Relaxed structures: Ti2ZnN

The outermost plane of Ti on both faces of a (10-10) film of Ti2ZnN was replaced by Cr, Zr or Hf. The film has 40 atoms in its cell. They relaxed, at the in-plane lattice that an earlier step gave it.

A (10-10) film of Ti2ZnN, about 13 Å thick, relaxed in PBEsol:
40
Lattice="2.986 0 0 0 13.2192 0 0 0 25.0679" pbc="T T F"
Ti 0 8.264 6.858
Ti 0 11.565 6.858
Zn 0 3.305 6.962
N 1.493 6.976 7.263
N 1.493 12.853 7.263
Ti 0 0.822 8.047
Ti 0 5.788 8.047
Zn 0 9.914 8.937
Zn 1.493 3.305 9.081
Ti 1.493 7.766 9.218
Ti 1.493 12.063 9.218
N 0 0.031 9.951
N 0 6.579 9.951
Ti 1.493 1.141 10.776
Ti 1.493 5.469 10.776
Zn 1.493 9.914 11.107
Zn 0 3.305 11.66
Ti 0 7.711 11.698
Ti 0 12.118 11.698
N 1.493 0 12.534
N 1.493 6.61 12.534
Ti 0 1.101 13.37
Ti 0 5.508 13.37
Zn 0 9.914 13.408
Zn 1.493 3.305 13.961
Ti 1.493 7.751 14.292
Ti 1.493 12.078 14.292
N 0 6.641 15.117
N 0 13.188 15.117
Ti 1.493 1.156 15.85
Ti 1.493 5.454 15.85
Zn 1.493 9.914 15.987
Zn 0 3.305 16.131
Ti 0 7.431 17.021
Ti 0 12.397 17.021
N 1.493 0.366 17.805
N 1.493 6.243 17.805
Zn 0 9.914 18.106
Ti 0 1.655 18.21
Ti 0 4.955 18.21

A (10-10) film of Ti2ZnN, about 13 Å thick, relaxed in r2SCAN:
40
Lattice="2.986 0 0 0 13.2192 0 0 0 25.0679" pbc="T T F"
Ti 0 8.297 6.805
Ti 0 11.531 6.805
Zn 0 3.305 6.892
N 1.493 7.001 7.226
N 1.493 12.828 7.226
Ti 0 0.828 7.992
Ti 0 5.781 7.992
Zn 0 9.914 8.926
Zn 1.493 3.305 9.017
Ti 1.493 7.77 9.196
Ti 1.493 12.059 9.196
N 0 0.04 9.926
N 0 6.57 9.926
Ti 1.493 1.159 10.749
Ti 1.493 5.45 10.749
Zn 1.493 9.914 11.087
Zn 0 3.305 11.677
Ti 0 7.717 11.689
Ti 0 12.112 11.689
N 1.493 0 12.534
N 1.493 6.61 12.534
Ti 0 1.107 13.379
Ti 0 5.502 13.379
Zn 0 9.914 13.391
Zn 1.493 3.305 13.981
Ti 1.493 7.769 14.319
Ti 1.493 12.06 14.319
N 0 6.65 15.142
N 0 13.179 15.142
Ti 1.493 1.16 15.872
Ti 1.493 5.45 15.872
Zn 0 3.305 16.142
Zn 1.493 9.914 16.051
Ti 0 7.438 17.075
Ti 0 12.391 17.075
N 1.493 0.391 17.842
N 1.493 6.218 17.842
Zn 0 9.914 18.176
Ti 0 1.688 18.263
Ti 0 4.922 18.263

A (10-10) film of Ti2ZnN, about 13 Å thick, with Cr for the outermost Ti, spin-polarized, relaxed in PBEsol:
40
Lattice="2.986 0 0 0 13.2192 0 0 0 24.3491" pbc="T T F"
Zn 0 3.305 6.583
Cr 0 8.055 6.562
Cr 0 11.774 6.562
N 1.493 6.909 6.938
N 1.493 12.92 6.938
Ti 0 0.884 7.73
Ti 0 5.725 7.73
Zn 0 9.914 8.322
Zn 1.493 3.305 8.742
Ti 1.493 7.785 8.841
Ti 1.493 12.044 8.841
N 0 0.01 9.589
N 0 6.6 9.589
Ti 1.493 1.133 10.42
Ti 1.493 5.477 10.42
Zn 1.493 9.914 10.632
Zn 0 3.305 11.311
Ti 0 7.714 11.337
Ti 0 12.115 11.337
N 1.493 0 12.175
N 1.493 6.61 12.175
Ti 0 1.104 13.012
Ti 0 5.505 13.012
Zn 0 9.914 13.038
Zn 1.493 3.305 13.718
Ti 1.493 7.742 13.929
Ti 1.493 12.087 13.929
N 0 6.62 14.76
N 0 13.209 14.76
Ti 1.493 1.175 15.508
Ti 1.493 5.435 15.508
Zn 1.493 9.914 15.608
Zn 0 3.305 16.027
Ti 0 7.494 16.619
Ti 0 12.335 16.619
N 1.493 0.299 17.411
N 1.493 6.311 17.411
Cr 0 1.446 17.787
Cr 0 5.164 17.787
Zn 0 9.914 17.766

A (10-10) film of Ti2ZnN, about 13 Å thick, with Cr for the outermost Ti, spin-polarized, relaxed in r2SCAN (doubtful):
40
Lattice="2.986 0 0 0 13.2192 0 0 0 24.3491" pbc="T T F"
Cr 0 8.11 6.413
Cr 0 11.719 6.413
Zn 0 3.305 6.517
N 1.493 6.903 6.942
N 1.493 12.926 6.942
Ti 0 0.91 7.697
Ti 0 5.7 7.697
Zn 0 9.914 8.378
Zn 1.493 3.305 8.687
Ti 1.493 7.771 8.82
Ti 1.493 12.058 8.82
N 0 0.019 9.565
N 0 6.591 9.565
Ti 1.493 1.152 10.395
Ti 1.493 5.458 10.395
Zn 1.493 9.914 10.655
Zn 0 3.305 11.318
Ti 0 7.717 11.325
Ti 0 12.112 11.325
N 1.493 0 12.175
N 1.493 6.61 12.175
Ti 0 1.107 13.024
Ti 0 5.502 13.024
Zn 0 9.914 13.031
Zn 1.493 3.305 13.694
Ti 1.493 7.762 13.954
Ti 1.493 12.067 13.954
N 0 6.628 14.784
N 0 13.2 14.784
Ti 1.493 1.162 15.529
Ti 1.493 5.448 15.529
Zn 1.493 9.914 15.662
Zn 0 3.305 15.971
Ti 0 7.519 16.652
Ti 0 12.31 16.652
N 1.493 0.293 17.407
N 1.493 6.316 17.407
Zn 0 9.914 17.833
Cr 0 1.5 17.936
Cr 0 5.11 17.936

A (10-10) film of Ti2ZnN, about 13 Å thick, with Zr for the outermost Ti, relaxed in PBEsol:
40
Lattice="2.986 0 0 0 13.2192 0 0 0 24.3491" pbc="T T F"
Zr 0 8.217 6.292
Zr 0 11.612 6.292
Zn 0 3.305 6.565
N 1.493 6.798 6.927
N 1.493 13.031 6.927
Ti 0 0.903 7.737
Ti 0 5.706 7.737
Zn 0 9.914 8.527
Zn 1.493 3.305 8.738
Ti 1.493 7.752 8.832
Ti 1.493 12.076 8.832
N 0 0.032 9.591
N 0 6.578 9.591
Ti 1.493 1.142 10.429
Ti 1.493 5.467 10.429
Zn 1.493 9.914 10.703
Zn 0 3.305 11.325
Ti 0 7.711 11.328
Ti 0 12.118 11.328
N 1.493 0 12.175
N 1.493 6.61 12.175
Ti 0 1.102 13.021
Ti 0 5.508 13.021
Zn 0 9.914 13.024
Zn 1.493 3.305 13.646
Ti 1.493 7.752 13.92
Ti 1.493 12.077 13.92
N 0 6.641 14.758
N 0 13.188 14.758
Ti 1.493 1.143 15.517
Ti 1.493 5.467 15.517
Zn 1.493 9.914 15.611
Zn 0 3.305 15.822
Ti 0 7.513 16.612
Ti 0 12.316 16.612
N 1.493 0.188 17.422
N 1.493 6.421 17.422
Zn 0 9.914 17.784
Zr 0 1.608 18.057
Zr 0 5.002 18.057

A (10-10) film of Ti2ZnN, about 13 Å thick, with Zr for the outermost Ti, relaxed in r2SCAN:
40
Lattice="2.986 0 0 0 13.2192 0 0 0 24.3491" pbc="T T F"
Zr 0 8.22 6.22
Zr 0 11.609 6.22
Zn 0 3.305 6.497
N 1.493 6.795 6.891
N 1.493 13.034 6.891
Ti 0 0.918 7.693
Ti 0 5.692 7.693
Zn 0 9.914 8.477
Zn 1.493 3.305 8.687
Ti 1.493 7.759 8.804
Ti 1.493 12.07 8.804
N 0 0.038 9.566
N 0 6.571 9.566
Ti 1.493 1.158 10.409
Ti 1.493 5.452 10.409
Zn 1.493 9.914 10.667
Zn 0 3.305 11.344
Ti 0 7.718 11.318
Ti 0 12.111 11.318
N 1.493 0 12.175
N 1.493 6.61 12.175
Ti 0 1.108 13.031
Ti 0 5.502 13.031
Zn 0 9.914 13.005
Zn 1.493 3.305 13.682
Ti 1.493 7.768 13.94
Ti 1.493 12.061 13.94
N 0 6.648 14.783
N 0 13.181 14.783
Ti 1.493 1.149 15.545
Ti 1.493 5.461 15.545
Zn 1.493 9.914 15.662
Zn 0 3.305 15.872
Ti 0 7.528 16.656
Ti 0 12.301 16.656
N 1.493 0.185 17.458
N 1.493 6.424 17.458
Zn 0 9.914 17.852
Zr 0 1.61 18.129
Zr 0 4.999 18.129

A (10-10) film of Ti2ZnN, about 13 Å thick, with Hf for the outermost Ti, relaxed in PBEsol:
40
Lattice="2.986 0 0 0 13.2192 0 0 0 24.3491" pbc="T T F"
Hf 0 8.271 6.332
Hf 0 11.558 6.332
Zn 0 3.305 6.581
N 1.493 6.864 6.904
N 1.493 12.965 6.904
Ti 0 0.874 7.722
Ti 0 5.735 7.722
Zn 0 9.914 8.567
Zn 1.493 3.305 8.729
Ti 1.493 7.759 8.848
Ti 1.493 12.07 8.848
N 0 0.031 9.593
N 0 6.578 9.593
Ti 1.493 1.143 10.42
Ti 1.493 5.466 10.42
Zn 1.493 9.914 10.723
Zn 0 3.305 11.319
Ti 0 7.711 11.333
Ti 0 12.118 11.333
N 1.493 0 12.175
N 1.493 6.61 12.175
Ti 0 1.101 13.017
Ti 0 5.508 13.017
Zn 0 9.914 13.03
Zn 1.493 3.305 13.626
Ti 1.493 7.753 13.929
Ti 1.493 12.076 13.929
N 0 6.641 14.756
N 0 13.188 14.756
Ti 1.493 1.15 15.501
Ti 1.493 5.46 15.501
Zn 1.493 9.914 15.62
Zn 0 3.305 15.782
Ti 0 7.484 16.627
Ti 0 12.345 16.627
N 1.493 0.255 17.445
N 1.493 6.355 17.445
Zn 0 9.914 17.769
Hf 0 1.661 18.017
Hf 0 4.948 18.017

A (10-10) film of Ti2ZnN, about 13 Å thick, with Hf for the outermost Ti, relaxed in r2SCAN:
40
Lattice="2.986 0 0 0 13.2192 0 0 0 24.3491" pbc="T T F"
Hf 0 8.281 6.271
Hf 0 11.548 6.271
Zn 0 3.305 6.511
N 1.493 6.875 6.862
N 1.493 12.953 6.862
Ti 0 0.885 7.674
Ti 0 5.725 7.674
Zn 0 9.914 8.529
Zn 1.493 3.305 8.669
Ti 1.493 7.764 8.823
Ti 1.493 12.065 8.823
N 0 0.041 9.568
N 0 6.569 9.568
Ti 1.493 1.161 10.397
Ti 1.493 5.448 10.397
Zn 1.493 9.914 10.693
Zn 0 3.305 11.339
Ti 0 7.717 11.322
Ti 0 12.112 11.322
N 1.493 0 12.175
N 1.493 6.61 12.175
Ti 0 1.107 13.027
Ti 0 5.503 13.027
Zn 0 9.914 13.01
Zn 1.493 3.305 13.656
Ti 1.493 7.771 13.952
Ti 1.493 12.058 13.952
N 0 6.65 14.781
N 0 13.179 14.781
Ti 1.493 1.154 15.526
Ti 1.493 5.455 15.526
Zn 1.493 9.914 15.68
Zn 0 3.305 15.82
Ti 0 7.495 16.675
Ti 0 12.334 16.675
N 1.493 0.266 17.487
N 1.493 6.344 17.487
Zn 0 9.914 17.838
Hf 0 1.671 18.078
Hf 0 4.938 18.078
